Crystal record: Y3Ni4Si4 (Immm)

The starting structure is that of Dy3Cu4Sn4 (P-1), with Cu replaced by Ni, Sn replaced by Si, and Dy replaced by Y.

VASP relaxed the atoms and the lattice in PBE, with PBE PAW potentials (Si, Ni_pv, Y_sv), a 520 eV cutoff, Gaussian smearing of 0.1 eV and 7×7×7 k-points along the computed cell's own vectors. The spins are collinear and spin–orbit coupling is left out, so no moment has an orbital part. An atom's moment is the part within a sphere round it, so the atoms' moments needn't add up to the cell's.

Computing times, on virtual CPUs of a shared Intel Xeon server
Method | k-points | Work | Runs | Total CPU time
PBE (VASP) | 7×7×7 | 1 cell of 11 atoms, relaxed | 6 | 11 h
A total includes any relaxation, mostly from another method's geometry, and further runs for band edges, spin states, other properties or references, whose cells and meshes can differ.

The PBE formation energy is against the pure elements, each relaxed by the same method, and has no fitted corrections. In a test on known compounds, such values lay typically 0.05 eV per atom from measured enthalpies, and over 0.18 in one case of ten. It doesn't show whether the crystal is stable against other compounds.

The crystal is orthorhombic (Immm). Its 11-atom cell in fractional coordinates:
a, b, c = 4.029, 6.583, 7.679 Å; α, β, γ = 115.38°, 105.21°, 90°
Si 0.7818 0.7818 0.5635
Si 0.5 0.6878 0
Si 0.5 0.3122 0
Si 0.2182 0.2182 0.4365
Ni 0.6771 0.3725 0.3542
Ni 0.3229 0.6275 0.6458
Ni 0.6771 0.9816 0.3542
Ni 0.3229 0.0184 0.6458
Y 0 0 0
Y 0.1283 0.6283 0.2567
Y 0.8717 0.3717 0.7433

Spin moments in μB, in the same order of atoms:
PBE: 0.00 0.00 0.00 0.00 0.00 0.00 0.00 0.00 0.00 0.00 0.00

Net spin moment of the 11-atom cell: PBE gives 0.00 μB
Formation energy: PBE gives −0.790 eV/atom
Volume: PBE gives 16.01 Å³ per atom

In PBE the state given has no atom with a moment of 0.1 μB or more, and no gap or one of under 0.1 eV. Its spins started with sizes of 1.5 μB on Ni. The crystal was first relaxed from a start with parallel spins, and two other patterns of signs were then tried at that geometry. Both ended with much the same moments as the first. An order that wasn't tried may lie lower. The relaxation kept the symmetry of the atoms and their starting spins. Any distortions of under 0.02 Å were then averaged out. The crystal started in the space group P-1 and ended in Immm.